Relaxed structures: Zr2TaNbN4

In Zr2TaNbN4, every Nb atom was replaced by Sb or Hf. Each began in the structure of Zr2TaNbN4, and the atoms and the lattice relaxed within its symmetry.

Zr2TaNbN4 (P-6m2), relaxed in PW91 (VASP):
{"group": "P-6m2", "cell": {"a": 3.075, "c": 11.184}, "sites": [["N", "2g", 0, 0, 0.1187], ["N", "2g", 0, 0, 0.3789], ["Nb", "1f", "2/3", "1/3", 0.5], ["Ta", "1e", "2/3", "1/3", 0], ["Zr", "2h", "1/3", "2/3", 0.2498]]}

Zr2TaSbN4 (P-6m2), unstable to distortion according to a learned potential, relaxed in PW91 (VASP):
{"group": "P-6m2", "cell": {"a": 3.146, "c": 12.322}, "sites": [["N", "2g", 0, 0, 0.1045], ["N", "2g", 0, 0, 0.3214], ["Sb", "1f", "2/3", "1/3", 0.5], ["Ta", "1e", "2/3", "1/3", 0], ["Zr", "2h", "1/3", "2/3", 0.2295]]}

Zr2TaSbN4 (P-6m2), unstable to distortion according to a learned potential, relaxed in r2SCAN (our DFT code):
{"group": "P-6m2", "cell": {"a": 3.132, "c": 12.473}, "sites": [["N", "2g", 0, 0, 0.103], ["N", "2g", 0, 0, 0.3152], ["Sb", "1f", "2/3", "1/3", 0.5], ["Ta", "1e", "2/3", "1/3", 0], ["Zr", "2h", "1/3", "2/3", 0.2273]]}

Zr2TaHfN4 (P-6m2), relaxed in PW91 (VASP):
{"group": "P-6m2", "cell": {"a": 3.122, "c": 11.05}, "sites": [["Hf", "1f", "2/3", "1/3", 0.5], ["N", "2g", 0, 0, 0.119], ["N", "2g", 0, 0, 0.3772], ["Ta", "1e", "2/3", "1/3", 0], ["Zr", "2h", "1/3", "2/3", 0.2516]]}

Zr2TaHfN4 (P-6m2), held on the lattice of Zr2TaNbN4, relaxed in PBEsol (our DFT code):
{"group": "P-6m2", "cell": {"a": 3.039, "c": 11.038}, "sites": [["Hf", "1f", "2/3", "1/3", 0.5], ["N", "2g", 0, 0, 0.1186], ["N", "2g", 0, 0, 0.3765], ["Ta", "1e", "2/3", "1/3", 0], ["Zr", "2h", "1/3", "2/3", 0.251]]}

Zr2TaHfN4 (P-6m2), held on the lattice of Zr2TaNbN4, relaxed in PW91 (VASP):
{"group": "P-6m2", "cell": {"a": 3.075, "c": 11.184}, "sites": [["Hf", "1f", "2/3", "1/3", 0.5], ["N", "2g", 0, 0, 0.1189], ["N", "2g", 0, 0, 0.3773], ["Ta", "1e", "2/3", "1/3", 0], ["Zr", "2h", "1/3", "2/3", 0.2514]]}

Zr2TaHfN4 (P-6m2), held on the lattice of Zr2TaNbN4, relaxed in r2SCAN (our DFT code):
{"group": "P-6m2", "cell": {"a": 3.055, "c": 11.15}, "sites": [["Hf", "1f", "2/3", "1/3", 0.5], ["N", "2g", 0, 0, 0.1187], ["N", "2g", 0, 0, 0.3774], ["Ta", "1e", "2/3", "1/3", 0], ["Zr", "2h", "1/3", "2/3", 0.2512]]}
